Relaxed structures: Ga3PSb2

Films of Ga3PSb2 with (100) faces were cut to different thicknesses. Each has the bulk's composition, and bare surfaces. Indices refer to the conventional cell of the ordered crystal (Imm2). On the cubic axes of the simpler crystal in which P and Sb aren't told apart, (100) is of the type {110}. The in-plane lattice was held at the bulk's, and all atoms relaxed.

The (100) surface of Ga3PSb2 (Imm2), 4.2 Å film, relaxed in r2SCAN (VASP):
12
Lattice="12.5156 0 0 0 5.8921 0 0 0 15.0823" pbc="T T F"
Sb 4.114 4.194 6.09
Sb 8.402 4.194 6.09
P 0 4.195 6.554
Ga 6.258 3.066 7.133
Ga 1.976 3.223 7.31
Ga 10.54 3.223 7.31
Ga 4.282 0.277 7.772
Ga 8.234 0.277 7.772
Ga 0 0.12 7.95
P 6.258 1.249 8.528
Sb 2.144 1.248 8.993
Sb 10.372 1.248 8.993

The (100) surface of Ga3PSb2 (Imm2), 4.2 Å film, relaxed in PBEsol (VASP):
12
Lattice="12.4733 0 0 0 5.8688 0 0 0 15.0823" pbc="T T F"
Sb 4.103 4.17 6.089
Sb 8.37 4.17 6.089
P 0 4.175 6.52
Ga 6.237 3.055 7.157
Ga 1.966 3.218 7.32
Ga 10.507 3.218 7.32
Ga 4.27 0.284 7.762
Ga 8.203 0.284 7.762
Ga 0 0.121 7.926
P 6.237 1.241 8.563
Sb 2.133 1.236 8.993
Sb 10.34 1.236 8.993

The (100) surface of Ga3PSb2 (Imm2), 6.2 Å film, relaxed in r2SCAN (VASP):
18
Lattice="12.5156 0 0 0 5.8921 0 0 0 17.1646" pbc="T T F"
Sb 4.192 4.451 6.18
Sb 8.324 4.451 6.18
P 0 4.426 6.414
Ga 6.258 2.993 6.94
Ga 1.946 3.255 6.877
Ga 10.569 3.255 6.877
Sb 2.068 1.245 8.582
Sb 10.448 1.245 8.582
P 6.258 1.269 8.582
Ga 0 5.448 8.582
Ga 4.327 5.709 8.582
Ga 8.189 5.709 8.582
Ga 6.258 2.993 10.224
Ga 1.946 3.255 10.288
Ga 10.569 3.255 10.288
P 0 4.426 10.75
Sb 4.192 4.451 10.985
Sb 8.324 4.451 10.985

The (100) surface of Ga3PSb2 (Imm2), 6.2 Å film, relaxed in PBEsol (VASP):
18
Lattice="12.4733 0 0 0 5.8688 0 0 0 17.1646" pbc="T T F"
Sb 4.175 4.45 6.18
Sb 8.298 4.45 6.18
P 0 4.417 6.399
Ga 1.942 3.252 6.919
Ga 10.532 3.252 6.919
Ga 6.237 3.005 6.971
Sb 2.051 1.22 8.582
Sb 10.423 1.22 8.582
P 6.237 1.271 8.582
Ga 0 5.356 8.582
Ga 4.328 5.653 8.582
Ga 8.146 5.653 8.582
Ga 6.237 3.005 10.194
Ga 1.942 3.252 10.245
Ga 10.532 3.252 10.245
P 0 4.417 10.765
Sb 4.175 4.45 10.985
Sb 8.298 4.45 10.985

The (100) surface of Ga3PSb2 (Imm2), 8.3 Å film, relaxed in r2SCAN (VASP):
24
Lattice="12.5156 0 0 0 5.8921 0 0 0 19.2469" pbc="T T F"
Sb 4.18 4.433 6.127
Sb 8.335 4.433 6.127
P 0 4.471 6.458
Ga 6.258 3.074 7.04
Ga 1.939 3.309 6.966
Ga 10.577 3.309 6.966
Ga 4.314 5.829 8.413
Ga 8.201 5.829 8.413
Sb 2.059 1.323 8.648
P 6.258 1.317 8.617
Sb 10.457 1.323 8.648
Ga 0 5.539 8.57
P 0 4.263 10.63
Sb 4.199 4.269 10.599
Sb 8.317 4.269 10.599
Ga 6.258 2.593 10.677
Ga 1.944 2.883 10.834
Ga 10.572 2.883 10.834
Ga 0 0.128 12.207
Ga 4.319 0.363 12.281
Ga 8.197 0.363 12.281
P 6.258 1.525 12.789
Sb 2.078 1.487 13.12
Sb 10.438 1.487 13.12

The (100) surface of Ga3PSb2 (Imm2), 8.3 Å film, relaxed in PBEsol (VASP):
24
Lattice="12.4733 0 0 0 5.8688 0 0 0 19.2469" pbc="T T F"
Sb 4.173 4.42 6.137
Sb 8.3 4.42 6.137
P 0 4.46 6.432
Ga 1.933 3.305 6.981
Ga 10.54 3.305 6.981
Ga 6.237 3.072 7.081
Ga 4.305 5.799 8.421
Ga 8.168 5.799 8.421
P 6.237 1.307 8.641
Ga 0 5.506 8.553
Sb 2.053 1.311 8.651
Sb 10.421 1.311 8.651
P 0 4.242 10.605
Sb 4.184 4.246 10.596
Sb 8.289 4.246 10.596
Ga 6.237 2.571 10.694
Ga 1.932 2.864 10.826
Ga 10.542 2.864 10.826
Ga 0 0.138 12.166
Ga 4.304 0.371 12.266
Ga 8.17 0.371 12.266
P 6.237 1.526 12.815
Sb 2.063 1.486 13.11
Sb 10.41 1.486 13.11
